Computed properties of HgAlSBr (P3m1)

HgAlSBr was modelled from HgAlSCl (Cm) by replacing Cl by Br.

We optimised the atoms and lattice with plane-wave HSE06+D3 in VASP, keeping the symmetry. We then ran RPA@r2SCAN (VASP) on the result. For comparison we relaxed it with r2SCAN+D3(BJ) (our DFT code).

Computing times, on virtual CPUs of a shared AMD EPYC server
Method | k-points | One run
HSE06+D3 (VASP) | 5×5×2 | not given
r2SCAN+D3(BJ) (our DFT code) | 9×9×3 | 20 s on 1 CPU
r2SCAN (VASP) | 9×9×3 | not given
DD-RSH-CAM (VASP) | 5×5×2 | not given
RPA@r2SCAN (VASP) | n/a | not given
One run is the wall time to compute the 4-atom cell from scratch, at fixed geometry with those k-points, plus any analysis of its bands, orbitals and charges, which differs between methods. One run of DD-RSH-CAM (VASP) leaves out the run for its permittivity. Semilocal runs correct the energies, forces and stresses of HSE06+D3 (VASP) for a coarse k-mesh, and a single run's time leaves them out. The RPA's time for a cell covers about twenty starts of its program, on the primitive cell and several k-meshes, which count as one run.

Spin-orbit coupling is left out of the properties listed below, though the crystal holds Hg. The formation energy's elemental references include the Br2 molecule and the S8 molecule. The RPA's numerical error is about 5 meV per atom in a crystal with a clear gap and 15 in one without, or at times three times that, so it doesn't resolve smaller differences. HSE06+D3 (VASP): In tests on layered crystals, this functional mostly had a layer's own lattice within 1%, but put the layers 2 to 3% too far apart. The HSE06+D3 k-mesh is coarse, which can put its gap about 0.05 eV off.

The crystal is trigonal (P3m1). Its primitive cell in extended XYZ format, in Å:
4
Lattice="3.15 -1.8281 0.3212 3.15 1.8281 0.3212 -1.0044 0 9.8491" pbc="T T T"
Al 4.469 0 4.748
S 2.465 0 3.587
Br 4.243 0 6.962
Hg -0.297 0 9.869

Al has 1 Br at 2.22 and 3 S at 2.32 Å.

Property | Method and value
Band gap (eV) | HSE06+D3 gives 2.08, r2SCAN+D3(BJ) gives 1.78
Formation energy (eV/atom) | r2SCAN+D3(BJ) gives −0.974, RPA@r2SCAN gives −1.033
Volume per atom (Å³) | HSE06+D3 gives 28.65, r2SCAN+D3(BJ) gives 27.00
Harmonic-mean electron mass (m_e) | r2SCAN+D3(BJ) gives 0.333
Harmonic-mean hole mass (m_e) | r2SCAN+D3(BJ) gives 0.62

In HSE06+D3 the gap is indirect. Local-orbital LDA in the program CP2K disagrees on the band gap, giving 1.24 eV.

At 0 K, HSE06+D3 finds no imaginary vibration at the zone centre, though the machine-learned potential PET-MAD-S 1.6+D3(BJ) finds a vibration that is very soft or unstable.